Orthorhombic Fe4Co3Ni from first principles

The starting structure is that of CoFe (Pm-3m), with 1/4 of the Co replaced by Ni in one ordered arrangement.

Structure relaxed by PBEsol in the program VASP. Relaxed separately: the machine-learned potential PET-OMat-S.

Computing times, on virtual CPUs of a shared Intel Xeon server
Method | k-points | One run
PBEsol (VASP) | 13×10×5 | not given
SCAN (VASP) | 13×10×5 | not given
PET-OMat-S | n/a | under 1 s on 1 CPU
PBEsol+DMFT (w2dynamics) | 12×10×4 | 14 min on 16 CPUs
One run is the wall time to compute the 8-atom cell from scratch, at fixed geometry with those k-points, plus any analysis of its bands, orbitals and charges, which differs between methods. DMFT's k-points and times are for primitive cells, which can have fewer atoms, and one run covers its bands and all the iterations of its loop.

The anisotropy is the energy with the spins across an axis, as a mean over such directions, less that with them along it. Here that axis is the orthorhombic axis of 7.81 Å. It is the spin-orbit part alone, with no dipolar or shape energy, for a perfectly ordered crystal at 0 K, from the magnetic force theorem on a finer k-mesh than the one listed (in the first method, 22×17×8). In tests on 17 metals, PBEsol gave the measured sign for 16, but came within a factor of two for only 10. The spins were started parallel, and another order may lie lower.

Formation energy (eV/atom): PBEsol gives 0.010, PET-OMat-S gives −0.020
Spin moment per atom (μB): PBEsol gives 2.09
Volume per atom (Å³): PBEsol gives 10.98, PET-OMat-S gives 11.47
Magnetocrystalline anisotropy (positive for an easy axis), in meV/atom: PBEsol gives −0.006

It has no band gap in PBEsol. SCAN in the program VASP disagrees on the formation energy, giving −0.193 eV/atom. Dynamical mean-field theory (PBEsol+DMFT in w2dynamics; U = 7.3 eV and J = 0.88 eV on Co d; U = 6.6 eV and J = 0.82 eV on Fe d; U = 8.5 eV and J = 0.93 eV on Ni d) describes the paramagnet at 600 K. Such results depend on U and J. The paramagnet is a bad metal, in which d electrons of Fe scatter too strongly to form quasiparticles, so it has no mass enhancement. It has unscreened d moments of up to 2.3 μB.

At 0 K, PET-OMat-S finds it unstable, with imaginary vibration in a supercell of 64 atoms (down to 103i cm⁻¹).

The crystal is orthorhombic (Pmmm). Its primitive cell in JSON:
{"lattice_angstrom": [[2.8777, 0.0, 0.0], [0.0, 3.9073, 0.0], [0.0, 0.0, 7.8088]], "species": ["Fe", "Fe", "Fe", "Fe", "Co", "Co", "Co", "Ni"], "fractional": [[0.0, 0.0, 0.0], [0.0, 0.5, 0.7484], [0.0, 0.0, 0.5], [0.0, 0.5, 0.2516], [0.5, 0.0, 0.753], [0.5, 0.5, 0.5], [0.5, 0.0, 0.247], [0.5, 0.5, 0.0]]}